Relaxed structures: BeO

One point defect at a time was put into strained BeO: Be vacancy; O interstitial. The perfect cell has 36 atoms. Its lattice was held, and the atoms relaxed.

BeO (P63mc), under +2.4% of biaxial strain in the (0001) plane, relaxed in PBE (VASP):
{"group": "P6_3mc", "cell": {"a": 2.779, "c": 4.368}, "sites": [["Be", "2b", "1/3", "2/3", 0.9985], ["O", "2b", "1/3", "2/3", 0.379]]}

A neutral Be vacancy in BeO (P63mc), under +2.4% of biaxial strain in the (0001) plane, 36-atom cell, spin-polarized, relaxed in PBE (VASP):
{"group": "R3m", "cell": {"a": 8.336, "c": 13.104}, "sites": [["Be", "3a", 0, 0, 0.2209], ["Be", "3a", 0, 0, 0.5559], ["Be", "9b", 0.2217, 0.4435, 0.3888], ["Be", "9b", 0.2218, 0.4435, 0.7201], ["Be", "9b", 0.2221, 0.111, 0.3881], ["Be", "18c", 0.0011, 0.3336, 0.8891], ["O", "3a", 0, 0, 0.0272], ["O", "3a", 0, 0, 0.3481], ["O", "3a", 0, 0, 0.6843], ["O", "9b", 0.2074, 0.4148, 0.5115], ["O", "9b", 0.2212, 0.1106, 0.5152], ["O", "9b", 0.2217, 0.4434, 0.8489], ["O", "18c", 0.0003, 0.3343, 0.6813]]}

A neutral O interstitial in BeO (P63mc), under +2.4% of biaxial strain in the (0001) plane, 36-atom cell, relaxed in PBE (VASP):
37
Lattice="-4.1679 -2.4063 4.3682 -4.1679 2.4063 -4.3682 0 -4.8126 -4.3682" pbc="T T T"
O -5.516 -3.235 -7.064
O -4.181 -0.713 -7.079
O -6.946 -3.89 -5.008
O -5.55 -1.58 -4.915
O -2.779 -1.614 -4.925
O -4.148 0.79 -4.909
O -4.259 -4.067 -4.798
O -1.298 -4.067 -4.798
Be -5.574 -3.174 -4.373
Be -2.779 -3.25 -4.424
Be -4.164 -0.81 -4.375
O -6.946 -5.057 -3.132
O -4.209 -5.642 -2.696
O -2.779 -3.235 -2.732
O -5.544 -3.12 -2.711
O -4.202 -0.877 -2.713
O -1.355 -0.877 -2.713
O -6.946 -0.779 -2.71
O -2.779 1.059 -2.256
Be -4.185 -3.999 -2.206
Be -1.372 -3.999 -2.206
Be -6.946 -3.783 -2.196
Be -5.552 -1.603 -2.198
Be -2.779 -1.642 -2.189
Be -4.294 0.634 -2.068
O -4.175 -3.986 -0.547
O -5.577 -1.616 -0.54
O -2.779 -1.595 -0.517
Be -6.946 -0.716 -0.24
Be -4.151 -5.58 -0.004
Be -5.561 -3.216 -0.007
Be -2.779 -3.195 -0.018
Be -4.218 -0.831 0.036
Be -1.339 -0.831 0.036
Be -2.779 -1.553 2.126
Be -4.173 -4.009 2.17
Be -5.431 -1.772 2.3
